Relaxed structures: La3Ag2Ga4

Films of La3Ag2Ga4 with (010) faces were cut to different thicknesses. Each has the bulk's composition, and bare surfaces. Indices refer to the conventional cell of the ordered crystal (C2/m). The in-plane lattice was held at the bulk's, and all atoms relaxed.

La3Ag2Ga4 (C2/m), relaxed in PBEsol (GPAW):
{"group": "C2/m", "cell": {"a": 11.059, "b": 4.611, "c": 8.715, "beta": 112.43}, "sites": [["Ag", "4i", 0.0982, 0.5, 0.2678], ["Ga", "4i", 0.0253, 0, 0.3635], ["Ga", "4i", 0.2415, 0.5, 0.0772], ["La", "2a", 0, 0, 0], ["La", "4i", 0.1738, 0.5, 0.6565]]}

The (010) surface of La3Ag2Ga4 (C2/m), 9.2 Å film, relaxed in r2SCAN (VASP):
36
Lattice="8.7813 0.0718 0 -4.1713 10.4541 0 0 0 19.9041" pbc="T T F"
Ag 1.968 1.48 6.442
Ag 2.642 9.046 6.442
Ga -0.249 2.86 6.523
La -2.086 5.227 6.466
Ga 4.859 7.666 6.523
La 5.249 2.077 6.699
Ga 3.605 5.082 6.661
Ga 1.005 5.443 6.661
La -0.639 8.449 6.699
La 0 0 8.326
Ga 3.218 0.527 8.561
Ga 1.392 9.999 8.561
Ga 7.319 3.252 8.898
Ga -2.709 7.274 8.898
Ag 4.937 4.59 9.009
Ag -0.327 5.936 9.009
La 1.784 3.425 9.053
La 2.826 7.101 9.053
Ag 1.759 0.709 10.895
La 4.912 1.874 10.851
La -0.302 8.652 10.851
Ag 2.851 9.817 10.895
Ga -0.624 2.047 11.006
Ga 5.234 8.479 11.006
Ga 3.478 4.772 11.343
Ga 1.132 5.754 11.343
La -2.086 5.227 11.578
Ga 3.091 0.216 13.243
La 1.447 3.222 13.205
La 3.163 7.304 13.205
Ga 1.519 10.309 13.243
La 0 0 13.438
Ga 6.945 2.439 13.381
Ga -2.335 8.087 13.381
Ag 4.727 3.819 13.463
Ag -0.117 6.707 13.463

The (010) surface of La3Ag2Ga4 (C2/m), 9.2 Å film, relaxed in PBEsol (GPAW):
36
Lattice="8.7154 0.0018 0 -4.2214 10.2219 0 0 0 19.9041" pbc="T T F"
Ag 2.069 1.516 6.493
Ga -0.212 2.805 6.487
La -2.111 5.111 6.469
Ga 4.706 7.418 6.487
Ag 2.425 8.708 6.493
La 5.244 1.918 6.602
La -0.75 8.305 6.602
Ga 3.533 4.789 6.717
Ga 0.961 5.435 6.717
La 0 0 8.294
Ga 3.13 0.346 8.634
Ga 1.364 9.878 8.634
Ga 7.192 3.041 8.858
Ga -2.698 7.183 8.858
La 1.729 3.293 9.036
Ag 4.892 4.443 9.002
Ag -0.398 5.781 9.002
La 2.765 6.93 9.036
Ag 1.713 0.67 10.903
La 4.875 1.819 10.868
La -0.381 8.404 10.868
Ag 2.781 9.554 10.903
Ga -0.587 2.072 11.047
Ga 5.081 8.152 11.047
Ga 3.475 4.767 11.27
Ga 1.019 5.457 11.27
La -2.111 5.111 11.61
Ga 3.072 0.324 13.187
Ga 1.422 9.9 13.187
La 1.361 3.194 13.302
La 3.133 7.029 13.302
La 0 0 13.435
Ga 6.817 2.307 13.417
Ag 4.535 3.597 13.411
Ag -0.041 6.627 13.411
Ga -2.323 7.916 13.417
